Computed properties of HfTa3B8 (P6/mmm)

HfTa3B8 was derived from HfB2 (P6/mmm) by replacing 75% of the Hf by Ta in an ordered pattern.

Structure relaxed by PBEsol in the program VASP. Relaxed separately: the machine-learned potential PET-OMAD-S.

Computing times, on virtual CPUs of a shared server
Method | k-points | One run
PBEsol (VASP) | 10×6×6 | 98 s on 1 CPU
PET-OMAD-S | n/a | under 1 s on 1 CPU
One run is the wall time to compute the 12-atom cell from scratch, at fixed geometry with those k-points, plus any analysis of its bands, orbitals and charges, which differs between methods.

The thermal expansion is from quasi-harmonic theory to first order, for the perfect crystal. Against 85 measured crystals, PBEsol's mean coefficient was typically 8% off in insulators and 12% in metals, mostly too low, and one time in ten a quarter off or more. The phonons were computed in supercells, with k-meshes of their own and a smearing of 0.3 eV. The learned potential's expansion is only a rough guide: typically 10% off PBEsol's, and at times a third or more. A metal's electrons add a small part, which the learned potential leaves out. The heat capacity is that of harmonic phonons and any free electrons at the static lattice, with the work of expansion. Against 97 measured crystals, PBEsol's heat capacity was typically 1.5% off, and one time in ten 5% or more.

The crystal is hexagonal (P6/mmm). Its primitive cell in fractional coordinates:
a, b, c = 3.32, 6.196, 6.196 Å; α, β, γ = 60°, 90°, 90°
B 0.5 0.8333 0.8333
B 0.5 0.8348 0.3326
B 0.5 0.3326 0.8348
B 0.5 0.3326 0.3326
B 0.5 0.1652 0.6674
B 0.5 0.1667 0.1667
B 0.5 0.6674 0.6674
B 0.5 0.6674 0.1652
Ta 0 0 0
Ta 0 0 0.5
Ta 0 0.5 0
Hf 0 0.5 0.5

At 0 K, PBEsol finds no imaginary vibration at the zone centre.

Property | Method and value
Formation energy (eV/atom) | PBEsol gives −0.808, PET-OMAD-S gives −0.814
Volume per atom (Å³) | PBEsol gives 9.20, PET-OMAD-S gives 9.18
Mean linear thermal expansion coefficient at 300 K (10⁻⁶/K) | PBEsol gives 5.92, PET-OMAD-S gives 6.54
Heat capacity at constant pressure at 300 K (J/(K·mol of atoms)) | PBEsol gives 16.6, PET-OMAD-S gives 16.8

It has no band gap in PBEsol, and the states at the Fermi level are mainly Ta d and B p.